Relaxed structures: Sr2SnZrO6

In Sr2SnZrO6, every Zr atom was replaced by Ti, Nb or Pb. Each began in the structure of Sr2SnZrO6, and the atoms and the lattice relaxed within its symmetry.

Sr2SnTiO6 (P4/mmm), held on the lattice of Sr2SnZrO6, relaxed in PBE:
{"group": "P4/mmm", "cell": {"a": 4.152, "c": 8.235}, "sites": [["O", "2e", 0, 0.5, 0.5], ["O", "2f", 0, 0.5, 0], ["O", "2g", 0, 0, 0.2606], ["Sn", "1a", 0, 0, 0], ["Sr", "2h", 0.5, 0.5, 0.2624], ["Ti", "1b", 0, 0, 0.5]]}
